Monoclinic Au3Sn6Bi2Sb from first principles

This crystal was built from AuSn2Sb (R-3m) by replacing 66.7% of the Sb by Bi in an ordered pattern.

How was it computed?
We optimised the atoms and lattice with plane-wave r2SCAN, keeping the symmetry. For comparison we relaxed it with PBEsol and the machine-learned potential PET-OMat-S.

Computing times, on virtual CPUs of a shared AMD EPYC server
Method | k-points | One run
r2SCAN | 6×7×7 | 3.1 min on 2 CPUs
PBEsol | 6×7×7 | 2 min on 2 CPUs
r2SCAN+SOC | 6×7×7 | 2.1 min on 8 CPUs
PET-OMat-S | n/a | under 1 s on 1 CPU
One run is the wall time to compute the 12-atom cell from scratch, at fixed geometry with those k-points, plus any analysis of its bands, orbitals and charges, which differs between methods.

The density of states is a broadened average over interpolated bands, and can be 20% or more from the value at the Fermi level itself. The k-mesh alone changes the proportions of a cell here by 1.1%, so axial ratios and single lattice constants are uncertain by about that much.

Where are the atoms?
The crystal is monoclinic (C2/m). Its primitive cell in extended XYZ format, in Å:
12
Lattice="0 2.4662 6.7018 0 -7.4229 0.0088 6.3807 -3.7115 0.0044" pbc="T T T"
Sn 0.057 0.023 5.267
Sn 2.127 -3.788 5.268
Sn 4.197 -7.4 5.276
Sn 2.127 -1.169 1.442
Sn 4.197 -4.98 1.443
Sn 0.057 -4.98 1.443
Bi 4.263 -2.478 3.355
Bi 6.372 -6.19 3.36
Sb 2.127 -6.19 3.36
Au 6.346 -3.711 0.004
Au 2.127 -3.711 0.004
Au 4.289 -7.423 0.009

What does the calculation predict?
Property | r2SCAN | PBEsol | PET-OMat-S
Formation energy (eV/atom) | −0.004 | −0.077 | −0.080
Volume per atom (Å³) | 26.46 | 25.80 | 27.21
Bulk modulus (GPa) | n/a | n/a | 56
Density of states within 0.4 eV of E_F (states/eV per atom) | 0.46 | 0.49 | n/a

It has no band gap in r2SCAN.

What is known of its stability?
At 0 K, r2SCAN finds no imaginary vibration at the zone centre.